Relaxed structures: AgNbO3

In AgNbO3, every Nb atom was replaced by Mo or Ta. Each began in the structure of AgNbO3, and the atoms and the lattice relaxed within its symmetry.

AgMoO3 (Pm-3m), held on the lattice of AgNbO3, spin-polarized, relaxed in PBEsol (GPAW):
{"group": "Pm-3m", "cell": {"a": 3.943}, "sites": [["Ag", "1b", 0.5, 0.5, 0.5], ["Mo", "1a", 0, 0, 0], ["O", "3d", 0, 0, 0.5]]}
